Crystal record: Sr2ScWS3O3 (Cm)

Sr2ScWS3O3 was derived from Mg2ScWO6 (P1) by replacing 50% of the O by S in an ordered pattern, then replacing Mg by Sr.

How was it computed?
r2SCAN: meta-GGA DFT (our DFT code), gave the structure
PBEsol: plane-wave DFT (our DFT code), relaxed for itself
PET-OMAD-S: machine-learned potential, relaxed for itself

Computing times, on virtual CPUs of a shared AMD EPYC server
Method | k-points | One run
r2SCAN (our DFT code) | 7×6×6 | 3.6 min on 1 CPU
PBEsol (our DFT code) | 7×6×6 | 2.2 min on 1 CPU
OFR2 (VASP) | 7×6×6 | not given
r2SCAN+D3(BJ)-ATM (our DFT code) | 7×6×6 | 2.1 min on 1 CPU
HSE06 (our DFT code) | 7×6×6 | 94 s on 6 CPUs
PET-OMAD-S | n/a | under 1 s on 1 CPU
One run is the wall time to compute the 10-atom cell from scratch, at fixed geometry with those k-points, plus any analysis of its bands, orbitals and charges, which differs between methods.

An atom moved by 1.4 Å as the cell relaxed, so its bonds may not be those that it was built with. The cell's proportions changed by 36% as it relaxed. The formation energy's elemental references include the S8 molecule. The density of states is a broadened average over interpolated bands, and can be 20% or more from the value at the Fermi level itself. A review of the runs doubts the band gap and density of states, as a missing or small moment may come from starting with too little spin, or none.

Where are the atoms?
The crystal is monoclinic (Cm). Its primitive cell in fractional coordinates:
a, b, c = 6.756, 6.419, 5.963 Å; α, β, γ = 66.61°, 60.23°, 53.75°
S 0.0662 0.5721 0.8423
S 0.5547 0.5072 0.9072
S 0.9863 0.0466 0.3678
O 0.9853 0.524 0.4184
O 0.5133 0.9959 0.8904
O 0.5105 0.0007 0.4137
Sr 0.0986 0.0735 0.8189
Sr 0.5766 0.5955 0.3409
Sc 0.3149 0.2595 0.1549
W 0.7672 0.7989 0.6155

What does the calculation predict?
Property | r2SCAN | PBEsol | PET-OMAD-S
Formation energy (eV/atom) | −2.366 | −2.190 | n/a
Volume per atom (Å³) | 17.90 | 17.46 | 17.46
Bulk modulus (GPa) | n/a | 98 | 99
Density of states at E_F (states/eV per atom) | 0.26 | 0.25 | n/a
Shear modulus (GPa) | n/a | 45 | 47

It has no band gap in r2SCAN, and the states at the Fermi level are mainly W d. It has none in HSE06 either.

What is known of its stability?
At 0 K, r2SCAN finds no imaginary vibration at the zone centre.